Relaxed structures: U4Ir4TlIn

Biaxial strain was applied to U4Ir4TlIn in the (001) plane. Positive strain is tensile. The atoms and the rest of the lattice relaxed, so that the only stress is the imposed one.

U4Ir4TlIn (P4/m), +0.75% biaxial strain in the (001) plane, spin-polarized, relaxed in PBEsol:
{"group": "P4/m", "cell": {"a": 7.709, "c": 3.399}, "sites": [["In", "1a", 0, 0, 0], ["Ir", "4j", 0.1303, 0.6368, 0], ["Tl", "1c", 0.5, 0.5, 0], ["U", "4k", 0.1659, 0.3315, 0.5]]}

U4Ir4TlIn (P4/m), +0.75% biaxial strain in the (001) plane, spin-polarized, relaxed in r2SCAN (doubtful):
{"group": "P4/m", "cell": {"a": 7.808, "c": 3.516}, "sites": [["In", "1a", 0, 0, 0], ["Ir", "4j", 0.1329, 0.6409, 0], ["Tl", "1c", 0.5, 0.5, 0], ["U", "4k", 0.1628, 0.333, 0.5]]}

U4Ir4TlIn (P4/m), +1.5% biaxial strain in the (001) plane, spin-polarized, relaxed in PBEsol:
{"group": "P4/m", "cell": {"a": 7.766, "c": 3.367}, "sites": [["In", "1a", 0, 0, 0], ["Ir", "4j", 0.1298, 0.6364, 0], ["Tl", "1c", 0.5, 0.5, 0], ["U", "4k", 0.1657, 0.3317, 0.5]]}

U4Ir4TlIn (P4/m), +1.5% biaxial strain in the (001) plane, spin-polarized, relaxed in r2SCAN (doubtful):
{"group": "P4/m", "cell": {"a": 7.867, "c": 3.485}, "sites": [["In", "1a", 0, 0, 0], ["Ir", "4j", 0.1323, 0.6406, 0], ["Tl", "1c", 0.5, 0.5, 0], ["U", "4k", 0.1623, 0.3334, 0.5]]}

U4Ir4TlIn (P4/m), +2.25% biaxial strain in the (001) plane, spin-polarized, relaxed in PBEsol:
{"group": "P4/m", "cell": {"a": 7.824, "c": 3.336}, "sites": [["In", "1a", 0, 0, 0], ["Ir", "4j", 0.1294, 0.636, 0], ["Tl", "1c", 0.5, 0.5, 0], ["U", "4k", 0.1655, 0.332, 0.5]]}

U4Ir4TlIn (P4/m), +2.25% biaxial strain in the (001) plane, spin-polarized, relaxed in r2SCAN (doubtful):
{"group": "P4/m", "cell": {"a": 7.925, "c": 3.455}, "sites": [["In", "1a", 0, 0, 0], ["Ir", "4j", 0.1317, 0.6403, 0], ["Tl", "1c", 0.5, 0.5, 0], ["U", "4k", 0.1618, 0.334, 0.5]]}

U4Ir4TlIn (P4/m), +2.25% biaxial strain in the (001) plane, other dimensions held, spin-polarized, relaxed in PBEsol:
{"group": "P4/m", "cell": {"a": 7.824, "c": 3.432}, "sites": [["In", "1a", 0, 0, 0], ["Ir", "4j", 0.1298, 0.6375, 0], ["Tl", "1c", 0.5, 0.5, 0], ["U", "4k", 0.1643, 0.332, 0.5]]}

U4Ir4TlIn (P4/m), +2.25% biaxial strain in the (001) plane, other dimensions held, spin-polarized, relaxed in r2SCAN (doubtful):
{"group": "P4/m", "cell": {"a": 7.925, "c": 3.549}, "sites": [["In", "1a", 0, 0, 0], ["Ir", "4j", 0.1314, 0.642, 0], ["Tl", "1c", 0.5, 0.5, 0], ["U", "4k", 0.1614, 0.3322, 0.5]]}
